Relaxed structures: Ba2HgSbBi

Films of Ba2HgSbBi with (100) faces were cut to different thicknesses. Each has the bulk's composition, and bare surfaces. Indices refer to the conventional cell of the ordered crystal (Cmc21). The in-plane lattice was held at the bulk's, and all atoms relaxed.

The (100) surface of Ba2HgSbBi (Cmc21), 4.9 Å film, relaxed in r2SCAN:
20
Lattice="8.3874 0 0 0 18.6945 0 0 0 15.4623" pbc="T T F"
Ba 3.873 7.605 3.959
Ba 8.067 11.089 3.959
Sb 6.763 8.296 5.235
Sb 2.569 10.398 5.235
Bi 2.209 5.308 5.815
Bi 6.403 13.387 5.815
Hg 1.098 7.993 5.859
Hg 5.292 10.701 5.859
Ba 7.179 5.158 6.457
Ba 2.986 13.536 6.457
Ba 2.986 4.189 9.005
Ba 7.179 14.506 9.005
Hg 5.292 1.354 9.604
Bi 6.403 4.039 9.647
Bi 2.209 14.655 9.647
Hg 1.098 17.341 9.604
Sb 2.569 1.051 10.228
Sb 6.763 17.643 10.228
Ba 8.067 1.742 11.504
Ba 3.873 16.952 11.504

The (100) surface of Ba2HgSbBi (Cmc21), 4.9 Å film, relaxed in PBEsol:
20
Lattice="8.2239 0 0 0 18.3529 0 0 0 15.4623" pbc="T T F"
Ba 3.811 7.527 4.094
Ba 7.923 10.826 4.094
Sb 6.604 8.141 5.503
Sb 2.492 10.212 5.503
Bi 2.191 5.139 5.804
Bi 6.303 13.214 5.804
Hg 1.082 7.784 6.01
Hg 5.194 10.569 6.01
Ba 7.022 4.974 6.449
Ba 2.91 13.379 6.449
Ba 2.91 4.202 9.013
Ba 7.022 14.151 9.013
Hg 5.194 1.392 9.453
Hg 1.082 16.961 9.453
Bi 6.303 4.037 9.659
Bi 2.191 14.315 9.659
Sb 2.492 1.035 9.959
Sb 6.604 17.318 9.959
Ba 7.923 1.65 11.368
Ba 3.811 16.703 11.368

The (100) surface of Ba2HgSbBi (Cmc21), 7.4 Å film, relaxed in r2SCAN:
30
Lattice="8.3874 0 0 0 18.6945 0 0 0 17.9246" pbc="T T F"
Hg 4.786 0.057 5.65
Hg 0.592 18.637 5.65
Sb 2.644 1.677 6.151
Bi 1.91 6.513 6.207
Bi 6.104 12.182 6.207
Sb 6.837 17.018 6.151
Ba 7.138 5.076 6.635
Ba 2.944 13.618 6.635
Ba 4.18 9.077 6.822
Ba 8.374 9.617 6.822
Ba 0.411 0.269 8.962
Bi 6.449 2.79 8.962
Ba 3.135 4.011 8.962
Hg 1.41 7.065 8.962
Sb 6.452 7.625 8.962
Sb 2.259 11.07 8.962
Hg 5.604 11.629 8.962
Ba 7.329 14.684 8.962
Bi 2.255 15.904 8.962
Ba 4.604 18.426 8.962
Ba 4.18 9.077 11.103
Ba 8.374 9.617 11.103
Ba 7.138 5.076 11.29
Ba 2.944 13.618 11.29
Bi 1.91 6.513 11.717
Bi 6.104 12.182 11.717
Sb 2.644 1.677 11.774
Sb 6.837 17.018 11.774
Hg 4.786 0.057 12.274
Hg 0.592 18.637 12.274

The (100) surface of Ba2HgSbBi (Cmc21), 7.4 Å film, relaxed in PBEsol:
30
Lattice="8.2239 0 0 0 18.3529 0 0 0 17.9246" pbc="T T F"
Hg 4.722 0.065 5.692
Hg 0.61 18.288 5.692
Sb 2.613 1.7 6.206
Bi 1.876 6.365 6.238
Bi 5.988 11.988 6.238
Sb 6.725 16.653 6.206
Ba 6.969 4.982 6.642
Ba 2.858 13.371 6.642
Ba 4.116 8.892 6.823
Ba 0.004 9.461 6.823
Ba 0.406 0.274 8.962
Bi 6.307 2.747 8.962
Ba 3.04 3.969 8.962
Hg 1.307 6.968 8.962
Sb 6.365 7.492 8.962
Sb 2.253 10.861 8.962
Hg 5.419 11.385 8.962
Ba 7.152 14.384 8.962
Bi 2.196 15.606 8.962
Ba 4.518 18.079 8.962
Ba 4.116 8.892 11.101
Ba 0.004 9.461 11.101
Ba 6.969 4.982 11.283
Ba 2.858 13.371 11.283
Sb 2.613 1.7 11.718
Bi 1.876 6.365 11.686
Bi 5.988 11.988 11.686
Sb 6.725 16.653 11.718
Hg 4.722 0.065 12.232
Hg 0.61 18.288 12.232

The (100) surface of Ba2HgSbBi (Cmc21), 9.8 Å film, relaxed in r2SCAN:
40
Lattice="8.3874 0 0 0 18.6945 0 0 0 20.387" pbc="T T F"
Bi 2.311 6.451 5.981
Bi 6.505 12.243 5.981
Hg 3.571 0.033 6.201
Hg 7.765 18.662 6.201
Sb 1.469 1.755 6.319
Sb 5.663 16.939 6.319
Ba 4.606 9.037 6.489
Ba 0.412 9.658 6.489
Ba 7.689 4.813 6.575
Ba 3.495 13.881 6.575
Sb 6.918 7.639 8.615
Sb 2.725 11.055 8.615
Hg 1.484 7.039 8.655
Hg 5.678 11.656 8.655
Ba 3.15 4 8.9
Ba 7.344 14.694 8.9
Bi 6.415 2.809 8.997
Bi 2.222 15.885 8.997
Ba 0.437 0.382 9.517
Ba 4.63 18.313 9.517
Ba 4.63 8.966 10.87
Ba 0.437 9.729 10.87
Bi 2.222 6.538 11.39
Bi 6.415 12.157 11.39
Ba 7.344 5.347 11.487
Ba 3.15 13.347 11.487
Hg 5.678 2.308 11.732
Hg 1.484 16.386 11.732
Sb 2.725 1.708 11.772
Sb 6.918 16.986 11.772
Ba 3.495 4.534 13.812
Ba 7.689 14.161 13.812
Ba 0.412 0.311 13.898
Ba 4.606 18.384 13.898
Sb 5.663 7.592 14.068
Sb 1.469 11.103 14.068
Hg 7.765 9.314 14.186
Hg 3.571 9.38 14.186
Bi 6.505 2.896 14.406
Bi 2.311 15.799 14.406

The (100) surface of Ba2HgSbBi (Cmc21), 9.8 Å film, relaxed in PBEsol:
40
Lattice="8.2239 0 0 0 18.3529 0 0 0 20.387" pbc="T T F"
Bi 2.315 6.287 6.022
Bi 6.427 12.066 6.022
Hg 3.427 0.015 6.305
Hg 7.539 18.338 6.305
Sb 1.382 1.786 6.372
Sb 5.494 16.567 6.372
Ba 4.551 8.862 6.46
Ba 0.439 9.491 6.46
Ba 7.528 4.751 6.63
Ba 3.416 13.602 6.63
Sb 6.829 7.566 8.61
Sb 2.717 10.787 8.61
Hg 1.564 7.049 8.658
Hg 5.676 11.304 8.658
Ba 3.028 3.933 8.923
Ba 7.14 14.42 8.923
Bi 6.261 2.768 8.997
Bi 2.149 15.585 8.997
Ba 0.424 0.406 9.526
Ba 4.536 17.947 9.526
Ba 4.536 8.771 10.861
Ba 0.424 9.582 10.861
Bi 2.149 6.408 11.39
Bi 6.261 11.945 11.39
Ba 7.14 5.243 11.464
Ba 3.028 13.11 11.464
Hg 5.676 2.127 11.729
Hg 1.564 16.225 11.729
Sb 2.717 1.611 11.777
Sb 6.829 16.742 11.777
Ba 3.416 4.426 13.757
Ba 7.528 13.927 13.757
Ba 0.439 0.314 13.927
Ba 4.551 18.039 13.927
Sb 5.494 7.391 14.015
Sb 1.382 10.962 14.015
Hg 3.427 9.191 14.082
Hg 7.539 9.161 14.082
Bi 6.427 2.89 14.365
Bi 2.315 15.463 14.365
